Relaxed structures: Hf2ZrSe4Te2

In Hf2ZrSe4Te2, a fraction x of the Hf atoms was replaced by Ti. Every composition used one cell of 9 atoms with 2 of these sites, and the atoms and the lattice relaxed.

Hf2ZrSe4Te2 (C2/m), relaxed in rev-vdW-DF2 (CP2K):
{"group": "C2/m", "cell": {"a": 14.688, "b": 3.826, "c": 9.151, "beta": 106.74}, "sites": [["Hf", "4i", 0.1624, 0, 0.3225], ["Se", "4i", 0.0251, 0, 0.8061], ["Se", "4i", 0.1899, 0.5, 0.1361], ["Te", "4i", 0.133, 0.5, 0.5428], ["Zr", "2b", 0, 0.5, 0]]}

HfTiZrSe4Te2 (Cm), relaxed in PBE+D3(BJ) (VASP):
{"group": "Cm", "cell": {"a": 14.005, "b": 3.69, "c": 8.944, "beta": 106.26}, "sites": [["Hf", "2a", 0.336, 0.5, 0.6789], ["Se", "2a", 0.0318, 0, 0.8013], ["Se", "2a", 0.1978, 0.5, 0.1444], ["Se", "2a", 0.3039, 0, 0.8695], ["Se", "2a", 0.4725, 0.5, 0.1996], ["Te", "2a", 0.1263, 0.5, 0.5321], ["Te", "2a", 0.3666, 0, 0.4505], ["Ti", "2a", 0.1608, 0, 0.3201], ["Zr", "2a", 0.0044, 0.5, 0.0036]]}

HfTiZrSe4Te2 (Cm), relaxed in rev-vdW-DF2 (CP2K):
{"group": "Cm", "cell": {"a": 14.475, "b": 3.755, "c": 9.121, "beta": 107.2}, "sites": [["Hf", "2a", 0.3365, 0.5, 0.6787], ["Se", "2a", 0.0276, 0, 0.8041], ["Se", "2a", 0.1933, 0.5, 0.1466], ["Se", "2a", 0.308, 0, 0.8657], ["Se", "2a", 0.4762, 0.5, 0.196], ["Te", "2a", 0.13, 0.5, 0.5315], ["Te", "2a", 0.3631, 0, 0.4526], ["Ti", "2a", 0.1609, 0, 0.321], ["Zr", "2a", 0.0044, 0.5, 0.0037]]}

Ti2ZrSe4Te2 (C2/m), relaxed in PBE+D3(BJ) (VASP):
{"group": "C2/m", "cell": {"a": 13.709, "b": 3.61, "c": 8.859, "beta": 106.45}, "sites": [["Se", "4i", 0.0311, 0, 0.7971], ["Se", "4i", 0.2002, 0.5, 0.1419], ["Te", "4i", 0.1305, 0.5, 0.538], ["Ti", "4i", 0.1617, 0, 0.319], ["Zr", "2b", 0, 0.5, 0]]}

Ti2ZrSe4Te2 (C2/m), relaxed in rev-vdW-DF2 (CP2K):
{"group": "C2/m", "cell": {"a": 14.243, "b": 3.682, "c": 9.076, "beta": 107.61}, "sites": [["Se", "4i", 0.0267, 0, 0.8016], ["Se", "4i", 0.1953, 0.5, 0.1452], ["Te", "4i", 0.1343, 0.5, 0.5363], ["Ti", "4i", 0.1616, 0, 0.3198], ["Zr", "2b", 0, 0.5, 0]]}
